Relaxed structures: Nb4N3

In Nb4N3, a fraction x of the Nb atoms was replaced by Ta. Every composition used one cell of 14 atoms with 8 of these sites, and the atoms and the lattice relaxed.

Nb4N3 (Fmmm), relaxed in PBEsol (doubtful: the k-mesh, or the interpolation on it, may be too coarse):
{"group": "Fmmm", "cell": {"a": 6.151, "b": 6.183, "c": 8.589}, "sites": [["N", "4a", 0, 0, 0], ["N", "8f", 0.25, 0.25, 0.25], ["Nb", "8e", 0.25, 0.25, 0], ["Nb", "8i", 0, 0, 0.2525]]}

Nb4N3 (Fmmm), relaxed in r2SCAN (doubtful: the k-mesh, or the interpolation on it, may be too coarse):
{"group": "Fmmm", "cell": {"a": 6.21, "b": 6.224, "c": 8.614}, "sites": [["N", "4a", 0, 0, 0], ["N", "8f", 0.25, 0.25, 0.25], ["Nb", "8e", 0.25, 0.25, 0], ["Nb", "8i", 0, 0, 0.2592]]}

Nb4N3 (Fmmm), relaxed in HSE06 (doubtful: the k-mesh, or the interpolation on it, may be too coarse):
{"group": "Fmmm", "cell": {"a": 6.174, "b": 6.185, "c": 8.55}, "sites": [["N", "4a", 0, 0, 0], ["N", "8f", 0.25, 0.25, 0.25], ["Nb", "8e", 0.25, 0.25, 0], ["Nb", "8i", 0, 0, 0.2595]]}

Nb4N3 (Fmmm), relaxed in HSEsol (doubtful: the k-mesh, or the interpolation on it, may be too coarse):
{"group": "Fmmm", "cell": {"a": 6.139, "b": 6.15, "c": 8.509}, "sites": [["N", "4a", 0, 0, 0], ["N", "8f", 0.25, 0.25, 0.25], ["Nb", "8e", 0.25, 0.25, 0], ["Nb", "8i", 0, 0, 0.2581]]}

Ta3Nb5N6 (Amm2), relaxed in r2SCAN (doubtful: the k-mesh, or the interpolation on it, may be too coarse):
{"group": "Amm2", "cell": {"a": 6.197, "b": 6.187, "c": 8.649}, "sites": [["N", "2a", 0, 0, 0.008], ["N", "2b", 0.5, 0, 0.5035], ["N", "8f", 0.2523, 0.2477, 0.2452], ["Nb", "2a", 0, 0, 0.7487], ["Nb", "8f", 0.2508, 0.2483, 0.9967], ["Ta", "2a", 0, 0, 0.2638], ["Ta", "2b", 0.5, 0, 0.2466], ["Ta", "2b", 0.5, 0, 0.762]]}

Ta3Nb5N6 (Amm2), relaxed in HSE06 (doubtful: the k-mesh, or the interpolation on it, may be too coarse):
{"group": "Amm2", "cell": {"a": 6.174, "b": 6.167, "c": 8.572}, "sites": [["N", "2a", 0, 0, 0.0046], ["N", "2b", 0.5, 0, 0.5009], ["N", "8f", 0.252, 0.2481, 0.2479], ["Nb", "2a", 0, 0, 0.7447], ["Nb", "8f", 0.2506, 0.2486, 0.9986], ["Ta", "2a", 0, 0, 0.2613], ["Ta", "2b", 0.5, 0, 0.2423], ["Ta", "2b", 0.5, 0, 0.76]]}

Ta3Nb5N6 (Amm2), relaxed in HSEsol (doubtful: the k-mesh, or the interpolation on it, may be too coarse):
{"group": "Amm2", "cell": {"a": 6.139, "b": 6.133, "c": 8.529}, "sites": [["N", "2a", 0, 0, 0.0042], ["N", "2b", 0.5, 0, 0.5007], ["N", "8f", 0.2518, 0.2483, 0.2482], ["Nb", "2a", 0, 0, 0.7456], ["Nb", "8f", 0.2505, 0.2487, 0.9988], ["Ta", "2a", 0, 0, 0.2597], ["Ta", "2b", 0.5, 0, 0.2437], ["Ta", "2b", 0.5, 0, 0.7582]]}

Ta5Nb3N6 (C2/m), relaxed in HSEsol (doubtful: the k-mesh, or the interpolation on it, may be too coarse):
{"group": "C2/m", "cell": {"a": 6.132, "b": 8.518, "c": 6.142, "beta": 90.1}, "sites": [["N", "4g", 0, 0.2488, 0], ["N", "4h", 0, 0.2499, 0.5], ["N", "4i", 0.2488, 0, 0.249], ["Nb", "2b", 0, 0.5, 0], ["Nb", "2c", 0, 0, 0.5], ["Nb", "2d", 0, 0.5, 0.5], ["Ta", "2a", 0, 0, 0], ["Ta", "8j", 0.2497, 0.2408, 0.7491]]}

Ta7NbN6 (C2/m), relaxed in r2SCAN (doubtful: the k-mesh, or the interpolation on it, may be too coarse):
{"group": "C2/m", "cell": {"a": 6.184, "b": 8.583, "c": 6.208, "beta": 90.13}, "sites": [["N", "4g", 0, 0.2501, 0], ["N", "4h", 0, 0.2515, 0.5], ["N", "4i", 0.2484, 0.5, 0.7515], ["Nb", "2c", 0, 0, 0.5], ["Ta", "2a", 0, 0, 0], ["Ta", "2b", 0, 0.5, 0], ["Ta", "2d", 0, 0.5, 0.5], ["Ta", "8j", 0.2496, 0.2659, 0.2505]]}

Ta7NbN6 (C2/m), relaxed in HSE06 (doubtful: the k-mesh, or the interpolation on it, may be too coarse):
{"group": "C2/m", "cell": {"a": 6.166, "b": 8.546, "c": 6.192, "beta": 90.12}, "sites": [["N", "4g", 0, 0.2501, 0], ["N", "4h", 0, 0.2511, 0.5], ["N", "4i", 0.2488, 0.5, 0.751], ["Nb", "2c", 0, 0, 0.5], ["Ta", "2a", 0, 0, 0], ["Ta", "2b", 0, 0.5, 0], ["Ta", "2d", 0, 0.5, 0.5], ["Ta", "8j", 0.2497, 0.2652, 0.2507]]}

Ta7NbN6 (C2/m), relaxed in HSEsol (doubtful: the k-mesh, or the interpolation on it, may be too coarse):
{"group": "C2/m", "cell": {"a": 6.13, "b": 8.499, "c": 6.156, "beta": 90.11}, "sites": [["N", "4g", 0, 0.2501, 0], ["N", "4h", 0, 0.2511, 0.5], ["N", "4i", 0.2489, 0.5, 0.751], ["Nb", "2c", 0, 0, 0.5], ["Ta", "2a", 0, 0, 0], ["Ta", "2b", 0, 0.5, 0], ["Ta", "2d", 0, 0.5, 0.5], ["Ta", "8j", 0.2497, 0.2636, 0.2507]]}

Ta4N3 (Fmmm), relaxed in HSE06 (doubtful: the k-mesh, or the interpolation on it, may be too coarse):
{"group": "Fmmm", "cell": {"a": 6.171, "b": 6.192, "c": 8.542}, "sites": [["N", "4a", 0, 0, 0], ["N", "8f", 0.25, 0.25, 0.25], ["Ta", "8e", 0.25, 0.25, 0], ["Ta", "8i", 0, 0, 0.2671]]}

Ta4N3 (Fmmm), relaxed in HSEsol (doubtful: the k-mesh, or the interpolation on it, may be too coarse):
{"group": "Fmmm", "cell": {"a": 6.133, "b": 6.159, "c": 8.491}, "sites": [["N", "4a", 0, 0, 0], ["N", "8f", 0.25, 0.25, 0.25], ["Ta", "8e", 0.25, 0.25, 0], ["Ta", "8i", 0, 0, 0.2654]]}
